Relaxed structures: YNi2Al2

Films of YNi2Al2 with (100) faces were cut to different thicknesses. Each has the bulk's composition, and bare surfaces. Indices refer to the conventional cell of the ordered crystal (I4/mmm). The in-plane lattice was held at the bulk's, and all atoms relaxed.

YNi2Al2 (I4/mmm), relaxed in r2SCAN:
{"group": "I4/mmm", "cell": {"a": 3.978, "c": 10.193}, "sites": [["Al", "4d", 0, 0.5, 0.25], ["Ni", "4e", 0, 0, 0.386], ["Y", "2a", 0, 0, 0]]}

YNi2Al2 (I4/mmm), relaxed in PBEsol:
{"group": "I4/mmm", "cell": {"a": 3.948, "c": 10.205}, "sites": [["Al", "4d", 0, 0.5, 0.25], ["Ni", "4e", 0, 0, 0.3867], ["Y", "2a", 0, 0, 0]]}

YNi2Al2 (I4/mmm), relaxed in r2SCAN+rVV10:
{"group": "I4/mmm", "cell": {"a": 3.968, "c": 10.169}, "sites": [["Al", "4d", 0, 0.5, 0.25], ["Ni", "4e", 0, 0, 0.3862], ["Y", "2a", 0, 0, 0]]}

The (100) surface of YNi2Al2 (I4/mmm), 3.9 Å film, relaxed in r2SCAN:
10
Lattice="10.1913 0 0 0 3.9784 0 0 0 14.9739" pbc="T T F"
Al 2.502 0 6.511
Al 7.689 0 6.511
Ni 1.161 1.989 6.587
Ni 9.03 1.989 6.587
Y 5.096 1.989 6.745
Y 0 0 8.228
Ni 3.934 0 8.387
Ni 6.257 0 8.387
Al 2.593 1.989 8.463
Al 7.598 1.989 8.463

The (100) surface of YNi2Al2 (I4/mmm), 3.9 Å film, relaxed in PBEsol:
10
Lattice="10.2055 0 0 0 3.9479 0 0 0 14.9739" pbc="T T F"
Al 2.523 0 6.494
Al 7.682 0 6.494
Ni 1.16 1.974 6.582
Ni 9.045 1.974 6.582
Y 5.103 1.974 6.78
Y 0 0 8.194
Ni 3.942 0 8.392
Ni 6.263 0 8.392
Al 2.579 1.974 8.48
Al 7.626 1.974 8.48

The (100) surface of YNi2Al2 (I4/mmm), 3.9 Å film, relaxed in r2SCAN+rVV10:
10
Lattice="10.1698 0 0 0 3.9675 0 0 0 14.9739" pbc="T T F"
Al 2.504 0 6.503
Al 7.666 0 6.503
Ni 1.158 1.984 6.585
Ni 9.012 1.984 6.585
Y 5.085 1.984 6.737
Y 0 0 8.237
Ni 3.927 0 8.389
Ni 6.243 0 8.389
Al 2.581 1.984 8.471
Al 7.589 1.984 8.471

The (100) surface of YNi2Al2 (I4/mmm), 5.9 Å film, relaxed in r2SCAN:
15
Lattice="10.1913 0 0 0 3.9784 0 0 0 16.9479" pbc="T T F"
Al 2.478 0 6.501
Al 7.714 0 6.501
Ni 1.148 1.989 6.518
Ni 9.043 1.989 6.518
Y 5.096 1.989 6.739
Y 0 0 8.474
Ni 3.901 0 8.474
Ni 6.291 0 8.474
Al 2.482 1.989 8.474
Al 7.709 1.989 8.474
Y 5.096 1.989 10.209
Al 2.478 0 10.446
Al 7.714 0 10.446
Ni 1.148 1.989 10.43
Ni 9.043 1.989 10.43

The (100) surface of YNi2Al2 (I4/mmm), 5.9 Å film, relaxed in PBEsol:
15
Lattice="10.2055 0 0 0 3.9479 0 0 0 16.9479" pbc="T T F"
Al 2.487 0 6.495
Al 7.719 0 6.495
Ni 1.144 1.974 6.54
Ni 9.061 1.974 6.54
Y 5.103 1.974 6.763
Y 0 0 8.474
Ni 3.915 0 8.474
Ni 6.29 0 8.474
Al 2.491 1.974 8.474
Al 7.715 1.974 8.474
Y 5.103 1.974 10.185
Ni 1.144 1.974 10.408
Ni 9.061 1.974 10.408
Al 2.487 0 10.453
Al 7.719 0 10.453

The (100) surface of YNi2Al2 (I4/mmm), 5.9 Å film, relaxed in r2SCAN+rVV10:
15
Lattice="10.1698 0 0 0 3.9675 0 0 0 16.9479" pbc="T T F"
Al 2.474 0 6.499
Al 7.696 0 6.499
Ni 1.144 1.984 6.521
Ni 9.026 1.984 6.521
Y 5.085 1.984 6.739
Y 0 0 8.474
Ni 3.893 0 8.474
Ni 6.277 0 8.474
Al 2.476 1.984 8.474
Al 7.694 1.984 8.474
Y 5.085 1.984 10.209
Al 2.474 0 10.449
Al 7.696 0 10.449
Ni 1.144 1.984 10.427
Ni 9.026 1.984 10.427

The (100) surface of YNi2Al2 (I4/mmm), 7.9 Å film, relaxed in r2SCAN:
20
Lattice="10.1913 0 0 0 3.9784 0 0 0 18.9218" pbc="T T F"
Al 2.438 0 6.494
Al 7.753 0 6.494
Ni 1.129 1.989 6.555
Ni 9.063 1.989 6.555
Y 5.096 1.989 6.709
Ni 3.906 0 8.371
Ni 6.285 0 8.371
Al 2.502 1.989 8.496
Al 7.69 1.989 8.496
Y 0 0 8.559
Al 2.594 0 10.426
Al 7.597 0 10.426
Y 5.096 1.989 10.363
Ni 1.19 1.989 10.55
Ni 9.001 1.989 10.55
Y 0 0 12.213
Ni 3.967 0 12.367
Ni 6.224 0 12.367
Al 2.658 1.989 12.427
Al 7.534 1.989 12.427

The (100) surface of YNi2Al2 (I4/mmm), 7.9 Å film, relaxed in PBEsol:
20
Lattice="10.2055 0 0 0 3.9479 0 0 0 18.9218" pbc="T T F"
Al 2.455 0 6.491
Al 7.75 0 6.491
Ni 1.128 1.974 6.578
Ni 9.077 1.974 6.578
Y 5.103 1.974 6.741
Ni 3.919 0 8.383
Ni 6.286 0 8.383
Y 0 0 8.546
Al 2.507 1.974 8.501
Al 7.698 1.974 8.501
Al 2.595 0 10.421
Al 7.61 0 10.421
Y 5.103 1.974 10.375
Ni 1.184 1.974 10.539
Ni 9.022 1.974 10.539
Y 0 0 12.181
Ni 3.975 0 12.344
Ni 6.231 0 12.344
Al 2.648 1.974 12.43
Al 7.558 1.974 12.43

The (100) surface of YNi2Al2 (I4/mmm), 7.9 Å film, relaxed in r2SCAN+rVV10:
20
Lattice="10.1698 0 0 0 3.9675 0 0 0 18.9218" pbc="T T F"
Al 2.436 0 6.492
Al 7.734 0 6.492
Ni 1.126 1.984 6.558
Ni 9.044 1.984 6.558
Y 5.085 1.984 6.709
Ni 3.899 0 8.374
Ni 6.271 0 8.374
Al 2.496 1.984 8.497
Al 7.674 1.984 8.497
Y 0 0 8.559
Al 2.589 0 10.425
Al 7.581 0 10.425
Y 5.085 1.984 10.363
Ni 1.186 1.984 10.547
Ni 8.984 1.984 10.547
Y 0 0 12.213
Ni 3.959 0 12.364
Ni 6.211 0 12.364
Al 2.649 1.984 12.43
Al 7.521 1.984 12.43
